Relaxed structures: PtAg2Cu4

Films of PtAg2Cu4 with (11-20) faces were cut to different thicknesses. Each has the bulk's composition, and bare surfaces. The in-plane lattice was held at the bulk's, and all atoms relaxed.

PtAg2Cu4 (R3m), relaxed in PBEsol:
{"group": "R3m", "cell": {"a": 2.704, "c": 44.989}, "sites": [["Ag", "3a", 0, 0, 0.1381], ["Ag", "3a", 0, 0, 0.8597], ["Cu", "3a", 0, 0, 0.003], ["Cu", "3a", 0, 0, 0.4225], ["Cu", "3a", 0, 0, 0.5751], ["Cu", "3a", 0, 0, 0.7127], ["Pt", "3a", 0, 0, 0.2889]]}

The (11-20) surface of PtAg2Cu4 (R3m), 4.1 Å film, relaxed in r2SCAN:
21
Lattice="15.1895 0.0011 0 -0.4881 4.6893 0 0 0 15.7042" pbc="T T F"
Ag 8.675 1.568 6.391
Ag 5.964 3.094 6.398
Pt 12.757 3.61 6.55
Cu 10.989 0.163 6.647
Cu 1.996 1.107 6.691
Cu -0.16 2.371 6.658
Cu 3.637 4.501 6.684
Cu 0.072 0.036 7.852
Ag 6.329 0.771 7.852
Pt 12.994 1.27 7.852
Cu 3.911 2.16 7.852
Cu 10.731 2.512 7.852
Cu 1.735 3.436 7.852
Ag 8.334 3.892 7.852
Cu 1.996 1.107 9.014
Cu -0.16 2.371 9.046
Cu 3.637 4.501 9.021
Cu 10.989 0.163 9.057
Pt 12.757 3.61 9.155
Ag 8.675 1.568 9.313
Ag 5.964 3.094 9.306

The (11-20) surface of PtAg2Cu4 (R3m), 4.1 Å film, relaxed in PBEsol:
21
Lattice="15.0779 0 0 -0.4849 4.6581 0 0 0 15.7042" pbc="T T F"
Ag 8.589 1.568 6.413
Ag 5.941 3.061 6.416
Cu 10.892 0.178 6.649
Pt 12.654 3.593 6.554
Cu 1.991 1.091 6.69
Cu -0.162 2.355 6.659
Cu 3.63 4.456 6.682
Cu 0.071 0.035 7.852
Ag 6.285 0.751 7.852
Pt 12.891 1.269 7.852
Cu 3.902 2.131 7.852
Cu 10.634 2.508 7.852
Cu 1.732 3.406 7.852
Ag 8.265 3.879 7.852
Cu 1.991 1.091 9.015
Cu -0.162 2.355 9.045
Cu 3.63 4.456 9.022
Cu 10.892 0.178 9.056
Pt 12.654 3.593 9.15
Ag 8.589 1.568 9.292
Ag 5.941 3.061 9.288

The (11-20) surface of PtAg2Cu4 (R3m), 5.4 Å film, relaxed in r2SCAN:
28
Lattice="15.1895 0.0011 0 -0.4881 4.6893 0 0 0 17.0563" pbc="T T F"
Ag 8.68 1.589 6.343
Ag 5.955 3.131 6.339
Pt 12.75 3.594 6.541
Cu 10.993 0.194 6.719
Cu 2.002 1.083 6.822
Cu -0.165 2.329 6.769
Cu 3.642 4.496 6.802
Ag 6.323 0.809 7.731
Ag 8.342 3.915 7.742
Pt 12.985 1.253 7.812
Cu 3.94 2.166 7.807
Cu 10.707 2.546 7.786
Cu 1.741 3.409 7.828
Cu -0.417 4.661 7.786
Cu 1.985 1.065 9.228
Pt 12.741 3.598 9.244
Cu 3.696 4.511 9.249
Cu 10.952 0.202 9.271
Ag 8.586 1.57 9.315
Cu -0.173 2.316 9.27
Ag 6.079 3.154 9.325
Cu 1.757 3.428 10.234
Cu 3.886 2.152 10.254
Cu 10.749 2.539 10.338
Cu -0.409 4.674 10.288
Pt 12.994 1.249 10.515
Ag 6.199 0.786 10.717
Ag 8.436 3.933 10.713

The (11-20) surface of PtAg2Cu4 (R3m), 5.4 Å film, relaxed in PBEsol:
28
Lattice="15.0779 0 0 -0.4849 4.6581 0 0 0 17.0563" pbc="T T F"
Ag 8.591 1.588 6.374
Ag 5.94 3.099 6.373
Pt 12.645 3.576 6.556
Cu 10.896 0.206 6.721
Cu 1.995 1.069 6.821
Cu -0.167 2.316 6.771
Cu 3.633 4.452 6.798
Ag 6.28 0.789 7.75
Pt 12.882 1.25 7.821
Cu 3.928 2.14 7.816
Cu 10.61 2.537 7.795
Cu 1.737 3.382 7.834
Ag 8.275 3.901 7.758
Cu -0.414 4.632 7.795
Cu 1.979 1.052 9.222
Pt 12.64 3.579 9.235
Cu 3.686 4.469 9.24
Cu 10.853 0.208 9.261
Ag 8.517 1.572 9.298
Cu -0.172 2.303 9.261
Ag 6.038 3.118 9.306
Cu 1.753 3.398 10.235
Cu 3.875 2.123 10.258
Cu 10.653 2.535 10.335
Cu -0.41 4.645 10.285
Pt 12.888 1.246 10.5
Ag 6.182 0.77 10.683
Ag 8.349 3.917 10.682

The (11-20) surface of PtAg2Cu4 (R3m), 6.8 Å film, relaxed in r2SCAN:
35
Lattice="15.1895 0.0011 0 -0.4881 4.6893 0 0 0 18.4085" pbc="T T F"
Ag 8.703 1.593 6.285
Ag 5.921 3.113 6.312
Pt 12.767 3.61 6.606
Cu 10.995 0.188 6.706
Cu 1.994 1.088 6.839
Cu -0.148 2.364 6.774
Cu 3.616 4.481 6.812
Ag 6.335 0.802 7.696
Ag 8.325 3.912 7.679
Pt 12.988 1.263 7.817
Cu 10.702 2.533 7.801
Cu 3.925 2.153 7.897
Cu 1.747 3.407 7.924
Cu -0.403 4.688 7.879
Cu 10.919 0.191 9.204
Cu 2.006 1.052 9.204
Ag 8.638 1.587 9.204
Cu -0.144 2.31 9.204
Ag 6.044 3.138 9.204
Pt 12.725 3.598 9.204
Cu 3.693 4.507 9.204
Cu 3.925 2.153 10.512
Cu 1.747 3.407 10.484
Cu -0.403 4.688 10.529
Pt 12.988 1.263 10.591
Cu 10.702 2.533 10.607
Ag 6.335 0.802 10.712
Ag 8.325 3.912 10.73
Cu 1.994 1.088 11.569
Cu -0.148 2.364 11.635
Cu 3.616 4.481 11.596
Cu 10.995 0.188 11.703
Pt 12.767 3.61 11.802
Ag 8.703 1.593 12.123
Ag 5.921 3.113 12.096

The (11-20) surface of PtAg2Cu4 (R3m), 6.8 Å film, relaxed in PBEsol:
35
Lattice="15.0779 0 0 -0.4849 4.6581 0 0 0 18.4085" pbc="T T F"
Ag 8.613 1.596 6.324
Ag 5.904 3.075 6.346
Pt 12.664 3.595 6.613
Cu 10.901 0.204 6.708
Cu 1.987 1.071 6.838
Cu -0.15 2.35 6.774
Cu 3.605 4.429 6.809
Ag 6.288 0.775 7.719
Ag 8.259 3.903 7.705
Pt 12.886 1.264 7.827
Cu 10.609 2.532 7.816
Cu 0.084 0 7.887
Cu 3.913 2.12 7.899
Cu 1.742 3.377 7.931
Cu 10.828 0.208 9.204
Cu 2 1.041 9.204
Ag 8.559 1.589 9.204
Cu -0.146 2.299 9.204
Ag 6.008 3.098 9.204
Pt 12.625 3.585 9.204
Cu 3.682 4.46 9.204
Cu 0.084 0 10.522
Cu 3.913 2.12 10.509
Cu 1.742 3.377 10.478
Pt 12.886 1.264 10.582
Cu 10.609 2.532 10.592
Ag 6.288 0.775 10.689
Ag 8.259 3.903 10.704
Cu 1.987 1.071 11.57
Cu -0.15 2.35 11.634
Cu 3.605 4.429 11.6
Cu 10.901 0.204 11.7
Pt 12.664 3.595 11.795
Ag 8.613 1.596 12.084
Ag 5.904 3.075 12.063
